Relaxed structures: LaYAl2O6

Hydrostatic pressure was applied to LaYAl2O6. The atoms and the lattice relaxed at each pressure.

LaYAl2O6 (I-42m), at 1.5 GPa, relaxed in PBEsol (VASP):
{"group": "I-42m", "cell": {"a": 5.243, "c": 7.524}, "sites": [["Al", "4d", 0, 0.5, 0.25], ["La", "2b", 0, 0, 0.5], ["O", "4c", 0, 0.5, 0], ["O", "8i", 0.1998, 0.1998, 0.762], ["Y", "2a", 0, 0, 0]]}

LaYAl2O6 (I-42m), at 3 GPa, relaxed in PBEsol (VASP):
{"group": "I-42m", "cell": {"a": 5.23, "c": 7.51}, "sites": [["Al", "4d", 0, 0.5, 0.25], ["La", "2b", 0, 0, 0.5], ["O", "4c", 0, 0.5, 0], ["O", "8i", 0.2001, 0.2001, 0.762], ["Y", "2a", 0, 0, 0]]}

LaYAl2O6 (I-42m), at 4.5 GPa, relaxed in PBEsol (VASP):
{"group": "I-42m", "cell": {"a": 5.217, "c": 7.496}, "sites": [["Al", "4d", 0, 0.5, 0.25], ["La", "2b", 0, 0, 0.5], ["O", "4c", 0, 0.5, 0], ["O", "8i", 0.2004, 0.2004, 0.762], ["Y", "2a", 0, 0, 0]]}
